Tetragonal Pd2AgSn from first principles

The starting structure is that of Pd2CuSn (P4/mmm), with Cu replaced by Ag.

How was it computed?
r2SCAN: meta-GGA DFT (our DFT code), gave the structure
HSE06: hybrid DFT (our DFT code), relaxed for itself
PBEsol: plane-wave DFT (our DFT code), relaxed for itself
MACE-MPA-0: machine-learned potential, relaxed for itself

Computing times, on virtual CPUs of a shared AMD EPYC server
Method | k-points | One run
r2SCAN (our DFT code) | 10×10×5 | 1.7 min on 1 CPU
r2SCAN (VASP) | 10×10×5 | not given
PBEsol (our DFT code) | 10×10×5 | 51 s on 1 CPU
r2SCAN+SOC (our DFT code) | 10×10×5 | 1.9 min on 2 CPUs
SCAN+rVV10 (VASP) | 10×10×5 | not given
HSE06 (our DFT code) | 8×8×4 | 2.3 min on 6 CPUs
MACE-MPA-0 | n/a | under 1 s on 1 CPU
One run is the wall time to compute the 8-atom cell from scratch, at fixed geometry with those k-points, plus any analysis of its bands, orbitals and charges, which differs between methods.

HSE06 tends to make a metal's bands too wide and its moments too large, so a GGA is often nearer to measurement. The density of states is a broadened average over interpolated bands, and can be 20% or more from the value at the Fermi level itself.

What does the calculation predict?
Property | r2SCAN | HSE06 | PBEsol | MACE-MPA-0
Formation energy (eV/atom) | −0.315 | −0.456 | −0.361 | −0.348
Volume per atom (Å³) | 16.88 | 16.94 | 16.43 | 17.50
Bulk modulus (GPa) | n/a | n/a | 146 | 106
Density of states at E_F (states/eV per atom) | 0.58 | 0.43 | 0.61 | n/a
Shear modulus (GPa) | n/a | n/a | 34 | 35
Debye temperature from elasticity (K) | n/a | n/a | 232 | 236
Highest phonon at Γ (cm⁻¹) | 187 | 188 | 195 | 172

It has no band gap in r2SCAN. It has none in HSE06 either.

What is known of its stability?
At 0 K, r2SCAN finds no imaginary vibration at the zone centre.

Where are the atoms?
The crystal is tetragonal (P4/mmm). Its primitive cell in fractional coordinates:
a, b, c = 3.999, 3.999, 8.444 Å; α, β, γ = 90°, 90°, 90°
Pd 0.5 0.5 0.2511
Pd 0.5 0.5 0.7489
Pd 0 0.5 0
Pd 0.5 0 0
Ag 0 0.5 0.5
Ag 0.5 0 0.5
Sn 0 0 0.2276
Sn 0 0 0.7724